Relaxed structures: Pt3Cd3Sn2

Biaxial strain was applied to Pt3Cd3Sn2 in the (001) plane. Positive strain is tensile. Indices refer to the conventional cell of the ordered crystal (Pm). The atoms and the rest of the lattice relaxed, so that the only stress is the imposed one.

Pt3Cd3Sn2 (Pm), -1% biaxial strain in the (001) plane, relaxed in PBEsol (VASP):
{"group": "Pm", "cell": {"a": 5.646, "b": 4.277, "c": 6.343, "beta": 92.47}, "sites": [["Cd", "1a", 0.1935, 0, 0.7132], ["Cd", "1a", 0.7202, 0, 0.5767], ["Cd", "1b", 0.9866, 0.5, 0.9245], ["Pt", "1a", 0.0622, 0, 0.2421], ["Pt", "1b", 0.4977, 0.5, 0.7884], ["Pt", "1b", 0.7301, 0.5, 0.2787], ["Sn", "1a", 0.5296, 0, 0.0808], ["Sn", "1b", 0.2803, 0.5, 0.3955]]}

Pt3Cd3Sn2 (Pm), -2% biaxial strain in the (001) plane, relaxed in PBEsol (VASP):
{"group": "Pm", "cell": {"a": 5.588, "b": 4.234, "c": 6.475, "beta": 92.79}, "sites": [["Cd", "1a", 0.1905, 0, 0.709], ["Cd", "1a", 0.7165, 0, 0.5724], ["Cd", "1b", 0.99, 0.5, 0.9291], ["Pt", "1a", 0.0631, 0, 0.2445], ["Pt", "1b", 0.4976, 0.5, 0.7908], ["Pt", "1b", 0.7321, 0.5, 0.2757], ["Sn", "1a", 0.5249, 0, 0.0792], ["Sn", "1b", 0.2852, 0.5, 0.3993]]}

Pt3Cd3Sn2 (Pm), -3% biaxial strain in the (001) plane, relaxed in PBEsol (VASP) (doubtful):
{"group": "Pm", "cell": {"a": 5.531, "b": 4.191, "c": 6.6, "beta": 92.96}, "sites": [["Cd", "1a", 0.1878, 0, 0.7061], ["Cd", "1a", 0.7136, 0, 0.5684], ["Cd", "1b", 0.9929, 0.5, 0.9332], ["Pt", "1a", 0.0642, 0, 0.246], ["Pt", "1b", 0.4982, 0.5, 0.7925], ["Pt", "1b", 0.7334, 0.5, 0.2734], ["Sn", "1a", 0.5211, 0, 0.0775], ["Sn", "1b", 0.2888, 0.5, 0.4029]]}

Pt3Cd3Sn2 (Pm), -3% biaxial strain in the (001) plane, other dimensions held, relaxed in PBEsol (VASP):
{"group": "Pm", "cell": {"a": 5.532, "b": 4.191, "c": 6.22, "beta": 92.2}, "sites": [["Cd", "1a", 0.1922, 0, 0.7123], ["Cd", "1a", 0.7195, 0, 0.5796], ["Cd", "1b", 0.9864, 0.5, 0.9211], ["Pt", "1a", 0.0622, 0, 0.231], ["Pt", "1b", 0.4997, 0.5, 0.7917], ["Pt", "1b", 0.7326, 0.5, 0.2859], ["Sn", "1a", 0.5315, 0, 0.081], ["Sn", "1b", 0.2759, 0.5, 0.3973]]}
